Relaxed structures: WSTe

The amount of Cr in WSTe was varied, by putting it in place of one W atom (next to 6 Te) in cells of 24 and 12 atoms. In each cell the atoms and the lattice relaxed.

Cr substituting for W (next to 6 Te) in WSTe (P-6m2), 12.5% Cr, relaxed in rev-vdW-DF2 (VASP) (doubtful):
{"group": "P-6m2", "cell": {"a": 6.662, "c": 13.265}, "sites": [["Cr", "1c", "1/3", "2/3", 0], ["S", "2h", "1/3", "2/3", 0.385], ["S", "6n", 0.3336, 0.1668, 0.3849], ["Te", "2g", 0, 0, 0.1467], ["Te", "6n", 0.0077, 0.5039, 0.1391], ["W", "1b", 0, 0, 0.5], ["W", "3j", 0.3263, 0.1632, 0], ["W", "3k", 0.0001, 0.5001, 0.5]]}
